Relaxed structures: Sc5CCl8

In Sc5CCl8, one Cl atom in 16 (site 2 of 4) was replaced by N, S or I. All runs used one cell of 28 atoms, in which the atoms and the lattice relaxed.

Sc5CCl8 (C2/m), relaxed in r2SCAN:
{"group": "C2/m", "cell": {"a": 18.005, "b": 3.531, "c": 12.129, "beta": 130.25}, "sites": [["C", "2c", 0, 0, 0.5], ["Cl", "4i", 0.0251, 0, 0.2326], ["Cl", "4i", 0.1316, 0.5, 0.107], ["Cl", "4i", 0.1731, 0.5, 0.8338], ["Cl", "4i", 0.198, 0.5, 0.5621], ["Sc", "2a", 0, 0, 0], ["Sc", "4i", 0.0103, 0.5, 0.3854], ["Sc", "4i", 0.161, 0, 0.6716]]}

Sc5CCl8 (C2/m), relaxed in PBEsol:
{"group": "C2/m", "cell": {"a": 17.85, "b": 3.478, "c": 12.021, "beta": 130.34}, "sites": [["C", "2c", 0, 0, 0.5], ["Cl", "4i", 0.0241, 0, 0.2318], ["Cl", "4i", 0.1324, 0.5, 0.1089], ["Cl", "4i", 0.1736, 0.5, 0.8347], ["Cl", "4i", 0.1976, 0.5, 0.5606], ["Sc", "2a", 0, 0, 0], ["Sc", "4i", 0.01, 0.5, 0.3845], ["Sc", "4i", 0.1616, 0, 0.6719]]}

Sc5CCl8 (C2/m), relaxed in HSE06:
{"group": "C2/m", "cell": {"a": 18.239, "b": 3.516, "c": 12.201, "beta": 130.41}, "sites": [["C", "2c", 0, 0, 0.5], ["Cl", "4i", 0.0197, 0, 0.2286], ["Cl", "4i", 0.1309, 0.5, 0.112], ["Cl", "4i", 0.1743, 0.5, 0.8312], ["Cl", "4i", 0.1937, 0.5, 0.5569], ["Sc", "2a", 0, 0, 0], ["Sc", "4i", 0.008, 0.5, 0.3844], ["Sc", "4i", 0.1586, 0, 0.6671]]}

N substituting for Cl (site 2 of 4) in Sc5CCl8 (C2/m), 1 in 16, relaxed in r2SCAN:
28
Lattice="-0.0012 -7.0537 0 8.9889 -1.7619 -0.0079 1.1741 1.7636 9.2634" pbc="T T T"
Sc 8.971 -5.289 -0.008
Cl 1.5 -5.302 0.996
Cl 1.502 -1.752 0.993
Cl 4.657 -7.052 1.512
Cl 4.53 -3.526 1.576
Cl 7.628 -5.29 2.172
Cl 7.624 -1.763 2.171
Sc 3.388 -5.434 3.063
Sc 3.388 -1.616 3.062
Sc 6.142 -3.525 3.532
Sc 6.197 -7.054 3.567
N 2.756 0.002 3.968
Cl 1.987 -3.525 4.071
C 5.107 -5.247 4.636
C 5.106 -1.805 4.637
Cl 8.163 -7.062 5.206
Cl 8.131 -3.519 5.19
Sc 3.861 0.001 5.624
Sc 3.982 -3.527 5.704
Sc 6.625 -5.303 6.232
Sc 6.62 -1.749 6.235
Cl 2.489 -5.285 7.093
Cl 2.495 -1.767 7.095
Cl 5.544 -3.528 7.716
Cl 5.548 0.002 7.717
Cl 8.597 -5.278 8.275
Cl 8.591 -1.772 8.284
Sc 10.129 0.001 9.25

N substituting for Cl (site 2 of 4) in Sc5CCl8 (C2/m), 1 in 16, relaxed in PBEsol:
28
Lattice="-0.0008 -6.9581 -0.0001 8.9266 -1.7385 -0.0094 1.1643 1.7398 9.1717" pbc="T T T"
Sc 8.906 -5.218 -0.01
Cl 1.472 -5.229 1.009
Cl 1.474 -1.73 1.006
Cl 4.61 -6.957 1.49
Cl 4.492 -3.479 1.546
Cl 7.554 -5.22 2.134
Cl 7.549 -1.738 2.132
Sc 3.369 -5.349 3.036
Sc 3.369 -1.606 3.035
Sc 6.145 -6.958 3.52
Sc 6.096 -3.478 3.488
N 2.733 0.001 3.942
Cl 1.97 -3.478 4.051
C 5.069 -5.178 4.591
C 5.067 -1.779 4.591
Cl 8.104 -6.965 5.132
Cl 8.079 -3.472 5.114
Sc 3.846 0.001 5.585
Sc 3.959 -3.479 5.658
Sc 6.588 -5.228 6.164
Sc 6.583 -1.729 6.167
Cl 2.49 -5.211 7.042
Cl 2.497 -1.746 7.043
Cl 5.516 -3.48 7.646
Cl 5.523 0.002 7.645
Cl 8.54 -5.205 8.171
Cl 8.538 -1.751 8.177
Sc 10.053 0.001 9.156

N substituting for Cl (site 2 of 4) in Sc5CCl8 (C2/m), 1 in 16, relaxed in HSE06:
28
Lattice="0.0059 -7.0514 0.0006 9.0941 -1.7703 0.0173 1.2117 1.7611 9.296" pbc="T T T"
Cl 1.473 -5.301 1.048
Cl 1.474 -1.75 1.042
Cl 4.673 -7.061 1.546
Cl 4.551 -3.529 1.648
Cl 7.65 -5.286 2.158
Cl 7.639 -1.775 2.154
Sc 3.431 -5.447 3.125
Sc 3.423 -1.617 3.127
Sc 6.245 -7.056 3.577
Sc 6.185 -3.529 3.611
N 2.786 -0.005 4.024
Cl 2.067 -3.536 4.188
C 5.184 -5.323 4.631
C 5.177 -1.739 4.633
Cl 8.191 -7.059 5.217
Cl 8.286 -3.518 5.155
Sc 3.938 -0.005 5.639
Sc 4.133 -3.533 5.75
Sc 6.714 -5.202 6.221
Sc 6.706 -1.854 6.223
Cl 2.629 -5.283 7.162
Cl 2.632 -1.779 7.165
Cl 5.702 -0.003 7.677
Cl 5.648 -3.529 7.818
Cl 8.779 -5.288 8.278
Cl 8.781 -1.782 8.276
Sc 10.294 -3.535 9.311
Sc 10.274 -0.009 9.305

S substituting for Cl (site 2 of 4) in Sc5CCl8 (C2/m), 1 in 16, relaxed in r2SCAN:
28
Lattice="0.0003 -7.0844 0.0003 8.9694 -1.7715 0.0111 1.1903 1.7707 9.2984" pbc="T T T"
Sc 8.968 -1.771 0.012
Cl 1.52 -5.308 0.962
Cl 1.526 -1.776 0.95
Cl 4.625 -7.084 1.556
Cl 4.568 -3.543 1.57
Cl 7.626 -5.31 2.183
Cl 7.617 -1.776 2.179
Sc 3.482 -5.359 3.066
Sc 3.483 -1.727 3.065
Sc 6.19 -7.085 3.597
Sc 6.168 -3.542 3.591
Cl 2.019 -3.543 4.076
S 2.066 -0.001 4.067
C 5.088 -5.316 4.649
C 5.089 -1.769 4.648
Cl 8.155 -3.544 5.234
Cl 8.151 -7.083 5.25
Sc 3.997 -3.542 5.719
Sc 3.948 0 5.704
Sc 6.629 -5.304 6.252
Sc 6.633 -1.781 6.251
Cl 2.547 -1.788 7.148
Cl 2.55 -5.298 7.156
Cl 5.58 -0.002 7.744
Cl 5.573 -3.541 7.755
Cl 8.623 -5.314 8.333
Cl 8.628 -1.772 8.328
Sc 1.19 -1.772 9.289

S substituting for Cl (site 2 of 4) in Sc5CCl8 (C2/m), 1 in 16, relaxed in PBEsol:
28
Lattice="0.0001 -6.9824 0.0002 8.8959 -1.7458 0.0056 1.1751 1.7454 9.2024" pbc="T T T"
Sc 0 -6.981 0
Cl 1.501 -5.232 0.978
Cl 1.506 -1.75 0.967
Cl 4.573 -6.982 1.532
Cl 4.517 -3.492 1.544
Cl 7.543 -5.234 2.14
Cl 7.538 -1.749 2.139
Sc 3.442 -5.282 3.035
Sc 3.443 -1.701 3.034
Sc 6.132 -6.983 3.547
Sc 6.112 -3.491 3.536
S 2.028 -0.001 4.047
Cl 1.994 -3.491 4.055
C 5.044 -5.234 4.599
C 5.045 -1.748 4.599
Cl 8.093 -6.983 5.164
Cl 8.087 -3.491 5.153
Sc 3.962 -3.491 5.668
Sc 3.922 0 5.654
Sc 6.585 -5.235 6.181
Sc 6.587 -1.748 6.18
Cl 2.542 -5.222 7.095
Cl 2.54 -1.761 7.087
Cl 5.536 -3.49 7.672
Cl 5.54 -0.001 7.672
Cl 8.552 -5.237 8.22
Cl 8.559 -1.746 8.216
Sc 1.176 -1.747 9.193

S substituting for Cl (site 2 of 4) in Sc5CCl8 (C2/m), 1 in 16, relaxed in HSE06:
28
Lattice="0.0004 -7.0603 0.0001 9.0908 -1.7656 0.0246 1.2204 1.7649 9.3372" pbc="T T T"
Sc 0 -7.058 0
Cl 1.489 -5.289 1.02
Cl 1.496 -1.771 1.005
Cl 4.642 -7.061 1.606
Cl 4.599 -3.529 1.597
Cl 7.663 -5.292 2.165
Cl 7.656 -1.77 2.163
Sc 3.542 -5.313 3.125
Sc 3.541 -1.749 3.126
Sc 6.253 -7.061 3.602
Sc 6.216 -3.53 3.618
S 2.155 0.001 4.129
Cl 2.075 -3.532 4.165
C 5.162 -5.327 4.666
C 5.162 -1.733 4.666
Cl 8.207 -7.059 5.246
Cl 8.263 -3.531 5.199
Sc 4.109 -3.53 5.753
Sc 4.031 0 5.75
Sc 6.718 -5.241 6.237
Sc 6.72 -1.82 6.237
Cl 2.665 -5.278 7.229
Cl 2.664 -1.783 7.221
Cl 5.723 -0.001 7.731
Cl 5.687 -3.53 7.794
Cl 8.802 -5.294 8.337
Cl 8.812 -1.768 8.328
Sc 1.221 -1.767 9.327

I substituting for Cl (site 2 of 4) in Sc5CCl8 (C2/m), 1 in 16, relaxed in r2SCAN:
28
Lattice="0.0001 -7.1136 0.0009 9.2116 -1.7786 0.0099 1.2238 1.7772 9.2598" pbc="T T T"
Cl 1.519 -5.317 0.984
Cl 1.521 -1.795 0.969
Cl 4.691 -7.112 1.537
Cl 4.721 -3.56 1.527
Cl 7.773 -5.338 2.132
Cl 7.754 -1.777 2.115
Sc 3.682 -5.314 3.042
Sc 3.687 -1.802 3.04
Sc 6.286 -7.111 3.57
Sc 6.309 -3.561 3.568
Cl 2.159 -3.556 4.065
I 1.77 -0.002 4.124
C 5.228 -5.331 4.643
C 5.236 -1.785 4.64
Cl 8.277 -7.086 5.206
Cl 8.283 -3.586 5.215
Sc 4.151 -3.554 5.705
Sc 4.161 -0.005 5.732
Sc 6.772 -5.337 6.229
Sc 6.794 -1.779 6.215
Cl 2.73 -5.317 7.183
Cl 2.722 -1.799 7.173
Cl 5.768 -3.549 7.73
Cl 5.777 -0.009 7.741
Cl 8.932 -5.34 8.237
Cl 8.95 -1.776 8.215
Sc 1.223 -1.783 9.247
Sc 1.235 -5.332 9.252

I substituting for Cl (site 2 of 4) in Sc5CCl8 (C2/m), 1 in 16, relaxed in PBEsol:
28
Lattice="-0.0002 -7.0046 0.0007 9.1166 -1.7509 -0.0084 1.1931 1.7502 9.153" pbc="T T T"
Cl 1.51 -5.236 0.994
Cl 1.511 -1.767 0.982
Cl 4.632 -7.003 1.501
Cl 4.666 -3.504 1.488
Cl 7.678 -5.256 2.084
Cl 7.667 -1.749 2.073
Sc 3.62 -5.23 2.99
Sc 3.624 -1.775 2.989
Sc 6.217 -7.002 3.507
Sc 6.237 -3.506 3.507
Cl 2.116 -3.501 4.028
I 1.73 -0.001 4.088
C 5.161 -5.251 4.577
C 5.169 -1.755 4.574
Cl 8.194 -6.98 5.118
Cl 8.201 -3.529 5.126
Sc 4.096 -3.499 5.639
Sc 4.105 -0.004 5.667
Sc 6.703 -5.253 6.15
Sc 6.724 -1.753 6.136
Cl 2.696 -5.237 7.104
Cl 2.688 -1.77 7.095
Cl 5.696 -3.494 7.642
Cl 5.707 -0.009 7.651
Cl 8.821 -5.258 8.109
Cl 8.839 -1.748 8.088
Sc 1.207 -5.25 9.147
Sc 1.194 -1.755 9.143

I substituting for Cl (site 2 of 4) in Sc5CCl8 (C2/m), 1 in 16, relaxed in HSE06:
28
Lattice="0 -7.0866 0.0006 9.3688 -1.7717 0.0788 1.314 1.7708 9.3207" pbc="T T T"
Cl 1.465 -5.299 1.035
Cl 1.468 -1.787 1.021
Cl 4.757 -7.086 1.611
Cl 4.784 -3.545 1.604
Cl 7.852 -5.318 2.157
Cl 7.852 -1.77 2.156
Sc 3.799 -5.296 3.149
Sc 3.803 -1.792 3.148
Sc 6.387 -7.083 3.623
Sc 6.41 -3.548 3.622
Cl 2.28 -3.542 4.163
I 1.875 -0.001 4.222
C 5.359 -5.31 4.712
C 5.365 -1.778 4.71
Cl 8.413 -7.065 5.229
Cl 8.419 -3.566 5.241
Sc 4.297 -3.54 5.778
Sc 4.304 -0.005 5.8
Sc 6.932 -1.771 6.243
Sc 6.914 -5.317 6.254
Cl 2.894 -5.298 7.286
Cl 2.887 -1.79 7.277
Cl 5.953 -3.537 7.781
Cl 5.962 -0.007 7.789
Cl 9.217 -5.32 8.316
Cl 9.229 -1.768 8.299
Sc 1.32 -5.312 9.311
Sc 10.677 -3.547 9.382
